Relaxed structures: HfZr2N3

The Zr and Hf atoms of HfZr2N3 were arranged in different patterns on the sites that they share. All patterns used one cell of 12 atoms with 6 of these sites, and the atoms and the lattice relaxed.

HfZr2N3 (C2/m), relaxed in PBE (GPAW):
{"group": "C2/m", "cell": {"a": 5.598, "b": 3.229, "c": 7.937, "beta": 90.06}, "sites": [["Hf", "2d", 0, 0.5, 0.5], ["N", "2b", 0, 0.5, 0], ["N", "4i", 0.1666, 0, 0.3385], ["Zr", "4i", 0.1666, 0, 0.8346]]}
